Relaxed structures: LaZnPO

In LaZnPO, one Zn atom in 8 was replaced by Mg, Al or In. All runs used one cell of 32 atoms, in which the atoms and the lattice relaxed.

LaZnPO (R-3m), relaxed in PBEsol (VASP):
{"group": "R-3m", "cell": {"a": 3.997, "c": 31.112}, "sites": [["La", "6c", 0, 0, 0.1178], ["O", "6c", 0, 0, 0.1949], ["P", "6c", 0, 0, 0.3848], ["Zn", "6c", 0, 0, 0.3042]]}

Mg substituting for Zn in LaZnPO (R-3m), 1 in 8, relaxed in PBEsol (VASP):
{"group": "R3m", "cell": {"a": 8.026, "c": 31.153}, "sites": [["La", "3a", 0, 0, 0.118], ["La", "3a", 0, 0, 0.882], ["La", "9b", 0.0003, 0.5001, 0.882], ["La", "9b", 0.001, 0.5005, 0.1181], ["Mg", "3a", 0, 0, 0.6947], ["O", "3a", 0, 0, 0.1951], ["O", "3a", 0, 0, 0.8046], ["O", "9b", 0.1671, 0.3341, 0.5282], ["O", "9b", 0.1673, 0.3345, 0.1387], ["P", "3a", 0, 0, 0.3847], ["P", "3a", 0, 0, 0.6135], ["P", "9b", 0, 0.5, 0.6151], ["P", "9b", 0.1708, 0.3416, 0.7188], ["Zn", "3a", 0, 0, 0.3041], ["Zn", "9b", 0.0001, 0.5, 0.6959], ["Zn", "9b", 0.1676, 0.3351, 0.6375]]}

Mg substituting for Zn in LaZnPO (R-3m), 1 in 8, relaxed in r2SCAN (VASP):
{"group": "R3m", "cell": {"a": 8.085, "c": 31.567}, "sites": [["La", "3a", 0, 0, 0.1181], ["La", "3a", 0, 0, 0.882], ["La", "9b", 0.1668, 0.3336, 0.4515], ["La", "9b", 0.1671, 0.3342, 0.215], ["Mg", "3a", 0, 0, 0.3057], ["O", "3a", 0, 0, 0.1952], ["O", "3a", 0, 0, 0.805], ["O", "9b", 0.0008, 0.5004, 0.8052], ["O", "9b", 0.0011, 0.5006, 0.1946], ["P", "3a", 0, 0, 0.3857], ["P", "3a", 0, 0, 0.6158], ["P", "9b", 0.0001, 0.5, 0.3843], ["P", "9b", 0.0071, 0.5036, 0.6152], ["Zn", "3a", 0, 0, 0.6958], ["Zn", "9b", 0.0024, 0.5012, 0.6959], ["Zn", "9b", 0.1669, 0.3339, 0.6373]]}

Al substituting for Zn in LaZnPO (R-3m), 1 in 8, relaxed in PBEsol (VASP):
{"group": "R3m", "cell": {"a": 8.026, "c": 30.97}, "sites": [["Al", "3a", 0, 0, 0.6947], ["La", "3a", 0, 0, 0.1176], ["La", "3a", 0, 0, 0.8824], ["La", "9b", 0.0013, 0.5007, 0.8826], ["La", "9b", 0.0015, 0.5007, 0.1182], ["O", "3a", 0, 0, 0.1949], ["O", "3a", 0, 0, 0.8049], ["O", "9b", 0.0011, 0.5005, 0.1953], ["O", "9b", 0.0012, 0.5006, 0.8053], ["P", "3a", 0, 0, 0.3852], ["P", "3a", 0, 0, 0.6174], ["P", "9b", 0.0028, 0.5014, 0.3837], ["P", "9b", 0.1672, 0.3344, 0.9489], ["Zn", "3a", 0, 0, 0.3043], ["Zn", "9b", 0.1689, 0.3377, 0.0291], ["Zn", "9b", 0.1694, 0.3388, 0.6363]]}

Al substituting for Zn in LaZnPO (R-3m), 1 in 8, relaxed in r2SCAN (VASP):
{"group": "R3m", "cell": {"a": 8.085, "c": 31.391}, "sites": [["Al", "3a", 0, 0, 0.3057], ["La", "3a", 0, 0, 0.1178], ["La", "3a", 0, 0, 0.8823], ["La", "9b", 0.1674, 0.3348, 0.4509], ["La", "9b", 0.1674, 0.3348, 0.2149], ["O", "3a", 0, 0, 0.1948], ["O", "3a", 0, 0, 0.8052], ["O", "9b", 0.1673, 0.3347, 0.1381], ["O", "9b", 0.1674, 0.3347, 0.528], ["P", "3a", 0, 0, 0.3817], ["P", "3a", 0, 0, 0.6153], ["P", "9b", 0.001, 0.5005, 0.3839], ["P", "9b", 0.1691, 0.3382, 0.9502], ["Zn", "3a", 0, 0, 0.6956], ["Zn", "9b", 0.0045, 0.5022, 0.3042], ["Zn", "9b", 0.0059, 0.503, 0.6969]]}

In substituting for Zn in LaZnPO (R-3m), 1 in 8, relaxed in PBEsol (VASP):
{"group": "R3m", "cell": {"a": 8.073, "c": 31.056}, "sites": [["In", "3a", 0, 0, 0.6981], ["La", "3a", 0, 0, 0.1193], ["La", "3a", 0, 0, 0.8819], ["La", "9b", 0.0002, 0.5001, 0.8826], ["La", "9b", 0.0024, 0.5012, 0.1185], ["O", "3a", 0, 0, 0.1956], ["O", "3a", 0, 0, 0.8046], ["O", "9b", 0.1668, 0.3337, 0.5283], ["O", "9b", 0.1672, 0.3344, 0.139], ["P", "3a", 0, 0, 0.3845], ["P", "3a", 0, 0, 0.6151], ["P", "9b", 0.167, 0.334, 0.9484], ["P", "9b", 0.1757, 0.3513, 0.7182], ["Zn", "3a", 0, 0, 0.3034], ["Zn", "9b", 0.1691, 0.3382, 0.0283], ["Zn", "9b", 0.1705, 0.3409, 0.6357]]}

In substituting for Zn in LaZnPO (R-3m), 1 in 8, relaxed in r2SCAN (VASP):
{"group": "R3m", "cell": {"a": 8.134, "c": 31.484}, "sites": [["In", "3a", 0, 0, 0.6978], ["La", "3a", 0, 0, 0.1194], ["La", "3a", 0, 0, 0.8816], ["La", "9b", 0.0003, 0.5001, 0.8823], ["La", "9b", 0.0023, 0.5012, 0.1188], ["O", "3a", 0, 0, 0.1954], ["O", "3a", 0, 0, 0.8047], ["O", "9b", 0.1669, 0.3339, 0.5283], ["O", "9b", 0.1673, 0.3346, 0.1392], ["P", "3a", 0, 0, 0.384], ["P", "3a", 0, 0, 0.6157], ["P", "9b", 0.167, 0.334, 0.949], ["P", "9b", 0.1752, 0.3503, 0.7176], ["Zn", "3a", 0, 0, 0.3035], ["Zn", "9b", 0.1688, 0.3376, 0.0285], ["Zn", "9b", 0.1709, 0.3417, 0.6355]]}
